Relaxed structures: ZnV2O6

One point defect at a time was put into ZnV2O6: O vacancy (2-fold site); Zn-on-V antisite (7-fold site). The perfect cell has 36 atoms. Its lattice was held, and the atoms relaxed.

ZnV2O6 (Amm2), relaxed in r2SCAN:
{"group": "Amm2", "cell": {"a": 5.144, "b": 5.38, "c": 9.646}, "sites": [["O", "2a", 0, 0, 0.1978], ["O", "2b", 0.5, 0, 0.6549], ["O", "8f", 0.2426, 0.2236, 0.4324], ["V", "2a", 0, 0, 0.3679], ["V", "2b", 0.5, 0, 0.4921], ["Zn", "2a", 0, 0, 0.9983]]}

A neutral O vacancy (2-fold site) in ZnV2O6 (Amm2), 36-atom cell, spin-polarized, relaxed in r2SCAN (doubtful: the result may have an error that comes from the set-up or the analysis):
{"group": "Cmm2", "cell": {"a": 10.288, "b": 10.759, "c": 9.646}, "sites": [["O", "2b", 0, 0.5, 0.1978], ["O", "4c", 0.25, 0.25, 0.1553], ["O", "4d", 0.2485, 0.5, 0.6568], ["O", "4e", 0, 0.2539, 0.6981], ["O", "8f", 0.1203, 0.14, 0.9332], ["O", "8f", 0.1219, 0.1124, 0.434], ["O", "8f", 0.122, 0.3865, 0.4346], ["O", "8f", 0.1234, 0.3649, 0.9333], ["V", "2a", 0, 0, 0.385], ["V", "2b", 0, 0.5, 0.3675], ["V", "4c", 0.25, 0.25, 0.9922], ["V", "4d", 0.2445, 0.5, 0.4937], ["V", "4e", 0, 0.2577, 0.8679], ["Zn", "2a", 0, 0, 0.9464], ["Zn", "2b", 0, 0.5, 0.0008], ["Zn", "4e", 0, 0.2516, 0.4994]]}

A neutral O vacancy (2-fold site) in ZnV2O6 (Amm2), 36-atom cell, spin-polarized, relaxed in PBEsol (doubtful):
{"group": "Cmm2", "cell": {"a": 10.273, "b": 10.717, "c": 9.691}, "sites": [["O", "2b", 0, 0.5, 0.1992], ["O", "4c", 0.25, 0.25, 0.1535], ["O", "4d", 0.2473, 0.5, 0.6552], ["O", "4e", 0, 0.256, 0.699], ["O", "8f", 0.12, 0.1402, 0.932], ["O", "8f", 0.1217, 0.3861, 0.4333], ["O", "8f", 0.1219, 0.1133, 0.4351], ["O", "8f", 0.1236, 0.3661, 0.9331], ["V", "2a", 0, 0, 0.3877], ["V", "2b", 0, 0.5, 0.3684], ["V", "4c", 0.25, 0.25, 0.9907], ["V", "4d", 0.2449, 0.5, 0.4926], ["V", "4e", 0, 0.2591, 0.8684], ["Zn", "2a", 0, 0, 0.9481], ["Zn", "2b", 0, 0.5, 0.0039], ["Zn", "4e", 0, 0.2519, 0.5024]]}

A neutral Zn-on-V antisite (7-fold site) in ZnV2O6 (Amm2), 36-atom cell, spin-polarized, relaxed in r2SCAN (doubtful: the result may have an error that comes from the set-up or the analysis):
{"group": "Cmm2", "cell": {"a": 10.288, "b": 10.759, "c": 9.646}, "sites": [["O", "2a", 0, 0, 0.6572], ["O", "2b", 0, 0.5, 0.6957], ["O", "4c", 0.25, 0.25, 0.6963], ["O", "4d", 0.2472, 0.5, 0.1963], ["O", "4e", 0, 0.2551, 0.1526], ["O", "8f", 0.1256, 0.1119, 0.4301], ["O", "8f", 0.1284, 0.3631, 0.9274], ["O", "8f", 0.1289, 0.1392, 0.9329], ["O", "8f", 0.1373, 0.3862, 0.4361], ["V", "2a", 0, 0, 0.4937], ["V", "4c", 0.25, 0.25, 0.866], ["V", "4d", 0.2495, 0, 0.3672], ["V", "4e", 0, 0.2518, 0.99], ["Zn", "2b", 0, 0.5, 0.4873], ["Zn", "4c", 0.25, 0.25, 0.4945], ["Zn", "4d", 0.2495, 0, 0.9988]]}

A neutral Zn-on-V antisite (7-fold site) in ZnV2O6 (Amm2), 36-atom cell, spin-polarized, relaxed in PBEsol (doubtful: the result may have an error that comes from the set-up or the analysis):
{"group": "Cmm2", "cell": {"a": 10.273, "b": 10.717, "c": 9.691}, "sites": [["O", "2a", 0, 0, 0.6518], ["O", "2b", 0, 0.5, 0.7069], ["O", "4c", 0.25, 0.25, 0.6955], ["O", "4d", 0.2408, 0.5, 0.1969], ["O", "4e", 0, 0.2541, 0.1495], ["O", "8f", 0.1264, 0.1122, 0.4265], ["O", "8f", 0.128, 0.3632, 0.9256], ["O", "8f", 0.1294, 0.138, 0.9316], ["O", "8f", 0.1363, 0.3856, 0.4392], ["V", "2a", 0, 0, 0.4888], ["V", "4c", 0.25, 0.25, 0.8647], ["V", "4d", 0.2457, 0.5, 0.3676], ["V", "4e", 0, 0.2507, 0.9873], ["Zn", "2b", 0, 0.5, 0.5108], ["Zn", "4c", 0.25, 0.25, 0.4943], ["Zn", "4d", 0.2485, 0.5, 0.0009]]}

A neutral Zn-on-V antisite (7-fold site) in ZnV2O6 (Amm2), 36-atom cell, spin-polarized, relaxed in r2SCAN+D3(BJ)-ATM (doubtful: the result may have an error that comes from the set-up or the analysis):
{"group": "Cmm2", "cell": {"a": 10.269, "b": 10.742, "c": 9.592}, "sites": [["O", "2a", 0, 0, 0.6578], ["O", "2b", 0, 0.5, 0.7001], ["O", "4c", 0.25, 0.25, 0.6951], ["O", "4d", 0.2455, 0.5, 0.1956], ["O", "4e", 0, 0.2555, 0.154], ["O", "8f", 0.1257, 0.112, 0.4293], ["O", "8f", 0.1281, 0.3633, 0.9268], ["O", "8f", 0.1287, 0.1391, 0.9328], ["O", "8f", 0.1366, 0.3861, 0.4369], ["V", "2a", 0, 0, 0.4934], ["V", "4c", 0.25, 0.25, 0.8655], ["V", "4d", 0.2494, 0.5, 0.3672], ["V", "4e", 0, 0.2519, 0.9905], ["Zn", "2b", 0, 0.5, 0.4924], ["Zn", "4c", 0.25, 0.25, 0.4926], ["Zn", "4d", 0.2495, 0, 0.9976]]}
